Relaxed structures: Si3N4

Biaxial strain was applied to Si3N4 in the (11-20) plane. Positive strain is tensile. The atoms and the rest of the lattice relaxed, so that the only stress is the imposed one.

Si3N4 (P63/m), -0.8% biaxial strain in the (11-20) plane, relaxed in PBEsol:
{"group": "P2_1/m", "cell": {"a": 7.59, "b": 2.887, "c": 7.591, "beta": 119.3}, "sites": [["N", "2e", 0.0279, 0.25, 0.7008], ["N", "2e", 0.3033, 0.25, 0.3319], ["N", "2e", 0.3306, 0.75, 0.0294], ["N", "2e", 0.3325, 0.75, 0.6673], ["Si", "2e", 0.1728, 0.75, 0.7691], ["Si", "2e", 0.2339, 0.75, 0.4078], ["Si", "2e", 0.4085, 0.25, 0.1743]]}

Si3N4 (P63/m), +0.8% biaxial strain in the (11-20) plane, relaxed in PBEsol:
{"group": "P2_1/m", "cell": {"a": 7.579, "b": 2.934, "c": 7.659, "beta": 119.65}, "sites": [["N", "2e", 0.0298, 0.75, 0.7006], ["N", "2e", 0.3015, 0.75, 0.3328], ["N", "2e", 0.3282, 0.25, 0.0306], ["N", "2e", 0.3338, 0.25, 0.668], ["Si", "2e", 0.1736, 0.25, 0.7695], ["Si", "2e", 0.2338, 0.25, 0.4089], ["Si", "2e", 0.405, 0.75, 0.174]]}

Si3N4 (P63/m), +1.6% biaxial strain in the (11-20) plane, relaxed in PBEsol:
{"group": "P2_1/m", "cell": {"a": 7.534, "b": 2.957, "c": 7.693, "beta": 119.31}, "sites": [["N", "2e", 0.03, 0.75, 0.7017], ["N", "2e", 0.3026, 0.75, 0.3355], ["N", "2e", 0.3265, 0.25, 0.0317], ["N", "2e", 0.3343, 0.25, 0.6692], ["Si", "2e", 0.1733, 0.25, 0.7714], ["Si", "2e", 0.2351, 0.25, 0.4113], ["Si", "2e", 0.4037, 0.75, 0.1742]]}

Si3N4 (P63/m), +1.6% biaxial strain in the (11-20) plane, other dimensions held, relaxed in PBEsol:
{"group": "P2_1/m", "cell": {"a": 7.625, "b": 2.957, "c": 7.716, "beta": 119.61}, "sites": [["N", "2e", 0.0327, 0.25, 0.3333], ["N", "2e", 0.2965, 0.25, 0.9681], ["N", "2e", 0.3294, 0.75, 0.2983], ["N", "2e", 0.3341, 0.75, 0.668], ["Si", "2e", 0.1763, 0.75, 0.409], ["Si", "2e", 0.2296, 0.75, 0.8248], ["Si", "2e", 0.4039, 0.25, 0.2291]]}
